Relaxed structures: C10H8Br2F2N2Pd

Hydrostatic pressure was applied to C10H8Br2F2N2Pd. The atoms and the lattice relaxed at each pressure.

C10H8Br2F2N2Pd (P-1), at 0.5 GPa, relaxed in rVV10:
{"group": "P-1", "cell": {"a": 4.454, "b": 7.633, "c": 9.016, "alpha": 70.64, "beta": 89.92, "gamma": 87.57}, "sites": [["Br", "2i", 0.1883, 0.6581, 0.5437], ["C", "2i", 0.2605, 0.2908, 0.1026], ["C", "2i", 0.3452, 0.9358, 0.6757], ["C", "2i", 0.3873, 0.7494, 0.6888], ["C", "2i", 0.4176, 0.3685, 0.1968], ["C", "2i", 0.4894, 0.997, 0.225], ["F", "2i", 0.097, 0.7449, 0.1516], ["H", "2i", 0.103, 0.3717, 0.0108], ["H", "2i", 0.1891, 0.0306, 0.5909], ["H", "2i", 0.3759, 0.515, 0.1831], ["H", "2i", 0.4961, 0.1485, 0.7665], ["N", "2i", 0.2884, 0.108, 0.1195], ["Pd", "1a", 0, 0, 0]]}

C10H8Br2F2N2Pd (P-1), at 1 GPa, relaxed in rVV10:
{"group": "P-1", "cell": {"a": 4.358, "b": 7.617, "c": 9.015, "alpha": 69.87, "beta": 89.66, "gamma": 87.77}, "sites": [["Br", "2i", 0.1898, 0.6568, 0.5427], ["C", "2i", 0.2608, 0.2921, 0.1007], ["C", "2i", 0.3411, 0.9354, 0.674], ["C", "2i", 0.3862, 0.7483, 0.6884], ["C", "2i", 0.4168, 0.3702, 0.1954], ["C", "2i", 0.4949, 0.9972, 0.226], ["F", "2i", 0.0897, 0.7438, 0.1571], ["H", "2i", 0.1023, 0.3733, 0.0074], ["H", "2i", 0.1832, 0.0306, 0.5878], ["H", "2i", 0.3726, 0.5171, 0.1811], ["H", "2i", 0.4886, 0.1491, 0.7643], ["N", "2i", 0.2914, 0.1086, 0.1188], ["Pd", "1a", 0, 0, 0]]}
